Relaxed structures: In2Ga5As2Sb5

One point defect at a time was put into In2Ga5As2Sb5: Ga vacancy (site 2 of 3); As-on-Sb antisite (next to 4 Ga). The perfect cell has 28 atoms. Its lattice was held, and the atoms relaxed.

In2Ga5As2Sb5 (Imm2), relaxed in r2SCAN:
{"group": "Imm2", "cell": {"a": 4.324, "b": 30.376, "c": 6.12}, "sites": [["As", "4d", 0, 0.4349, 0.7396], ["Ga", "2b", 0, 0.5, 0.9845], ["Ga", "4d", 0, 0.0673, 0.02], ["Ga", "4d", 0, 0.2147, 0.9941], ["In", "4d", 0, 0.3638, 0.9906], ["Sb", "2a", 0, 0, 0.7405], ["Sb", "4d", 0, 0.1395, 0.777], ["Sb", "4d", 0, 0.2851, 0.7413]]}

In2Ga5As2Sb5 (Imm2), relaxed in PBEsol:
{"group": "Imm2", "cell": {"a": 4.311, "b": 30.257, "c": 6.092}, "sites": [["As", "4d", 0, 0.0651, 0.739], ["Ga", "2a", 0, 0, 0.9851], ["Ga", "4d", 0, 0.2852, 0.9942], ["Ga", "4d", 0, 0.4326, 0.0203], ["In", "4d", 0, 0.1361, 0.9906], ["Sb", "2b", 0, 0.5, 0.7403], ["Sb", "4d", 0, 0.2147, 0.7417], ["Sb", "4d", 0, 0.3605, 0.7767]]}

A neutral Ga vacancy (site 2 of 3) in In2Ga5As2Sb5 (Imm2), 28-atom cell, relaxed in r2SCAN:
27
Lattice="4.3244 0 -6.1201 4.3244 0 6.1201 -2.1622 -15.1878 -3.06" pbc="T T T"
Ga 4.374 -13.209 -5.973
As 2.164 -13.23 -4.664
Sb 2.163 -8.665 -4.637
Sb 2.185 -4.198 -4.416
In 2.164 -11.077 -3.121
Ga 2.162 -6.501 -3.11
Ga 2.115 -1.977 -2.912
Ga 6.537 -1.979 -2.913
Sb -0.003 -6.486 -1.577
Sb 4.325 -6.523 -1.577
As 4.326 -1.958 -1.604
Sb -0.021 -10.981 -1.358
Sb 4.347 -10.99 -1.356
Ga -0.002 -8.665 -0.058
In 4.326 -4.11 -0.061
In 0 -3.998 -0.14
Ga 4.324 -8.687 -0.05
Ga 4.323 0 -0.049
Ga 4.277 -13.21 0.148
Sb 2.02 0 1.401
Sb 6.623 0 1.408
Sb 2.159 -8.702 1.483
As 2.162 -13.462 1.562
Sb 2.141 -4.207 1.702
In 2.163 -11.19 2.92
Ga 2.16 -6.523 3.002
As 4.324 -1.726 4.622

A neutral Ga vacancy (site 2 of 3) in In2Ga5As2Sb5 (Imm2), 28-atom cell, relaxed in PBEsol:
27
Lattice="4.3113 0 -6.0922 4.3113 0 6.0922 -2.1557 -15.1284 -3.0461" pbc="T T T"
Ga 4.362 -13.187 -5.945
As 2.157 -13.191 -4.648
Sb 2.155 -8.633 -4.613
Sb 2.18 -4.157 -4.392
In 2.156 -11.041 -3.109
Ga 2.153 -6.466 -3.098
Ga 2.107 -1.936 -2.896
Ga 6.518 -1.941 -2.899
Sb 4.311 -6.495 -1.567
Sb -0.002 -6.428 -1.558
As 4.313 -1.938 -1.601
Sb -0.023 -10.951 -1.345
Sb 4.335 -10.971 -1.346
Ga 4.309 -8.662 -0.052
Ga 0.001 -8.623 -0.059
In 4.312 -4.087 -0.063
In 0.002 -3.924 -0.144
Ga 4.31 0 -0.025
Ga 4.263 -13.192 0.15
Sb 1.945 0 1.342
Sb 6.673 0 1.348
Sb 2.154 -8.7 1.488
As 2.155 -13.522 1.583
Sb 2.133 -4.177 1.701
In 2.157 -11.204 2.902
Ga 2.157 -6.505 2.987
As 4.311 -1.607 4.629

A neutral As-on-Sb antisite (next to 4 Ga) in In2Ga5As2Sb5 (Imm2), 28-atom cell, relaxed in r2SCAN:
28
Lattice="4.3244 0 -6.1201 4.3244 0 6.1201 -2.1622 -15.1878 -3.06" pbc="T T T"
Ga 4.324 -13.269 -6.047
As 2.157 -13.253 -4.644
Sb 2.164 -8.671 -4.65
Sb 2.163 -4.227 -4.425
In 2.17 -11.068 -3.132
Ga 2.164 -6.522 -3.107
Ga 6.486 -1.918 -2.986
Ga 2.163 -2.033 -2.924
Sb -0.001 -6.544 -1.592
Sb 4.326 -6.517 -1.59
As 4.319 -1.935 -1.584
Sb -0.001 -11.023 -1.374
Sb 4.325 -10.961 -1.365
Ga -0.001 -8.709 -0.053
In -0.008 -4.136 -0.076
In 4.332 -4.12 -0.072
Ga 4.326 -8.666 -0.047
Ga 0.091 0 -0.011
Ga 4.233 0 -0.01
Ga 4.325 -13.155 0.136
As 2.168 -13.247 1.477
Sb 2.161 -8.644 1.468
As 2.162 0 1.49
Sb 6.486 0 1.481
Sb 2.161 -4.165 1.686
In 2.154 -11.052 2.984
Ga 2.161 -6.479 3.007
As 4.33 -1.941 4.537

A neutral As-on-Sb antisite (next to 4 Ga) in In2Ga5As2Sb5 (Imm2), 28-atom cell, relaxed in PBEsol:
28
Lattice="4.3113 0 -6.0922 4.3113 0 6.0922 -2.1557 -15.1284 -3.0461" pbc="T T T"
Ga 4.311 -13.219 -6.015
As 2.152 -13.203 -4.627
Sb 2.157 -8.643 -4.627
Sb 2.156 -4.21 -4.407
In 2.164 -11.029 -3.118
Ga 2.157 -6.498 -3.092
Ga 6.467 -1.91 -2.969
Ga 2.156 -2.025 -2.909
Sb -0.001 -6.515 -1.582
Sb 4.313 -6.486 -1.581
As 4.307 -1.925 -1.58
Sb -0.001 -10.981 -1.369
Sb 4.312 -10.918 -1.361
Ga -0.001 -8.675 -0.053
In -0.008 -4.117 -0.076
In 4.319 -4.099 -0.072
Ga 4.313 -8.63 -0.046
Ga 0.092 0 -0.006
Ga 4.218 0 -0.005
Ga 4.312 -13.103 0.137
As 2.16 -13.196 1.467
Sb 2.154 -8.614 1.464
As 2.156 0 1.482
Sb 6.467 0 1.47
Sb 2.155 -4.147 1.677
In 2.148 -11.012 2.97
Ga 2.154 -6.453 2.993
As 4.315 -1.932 4.513
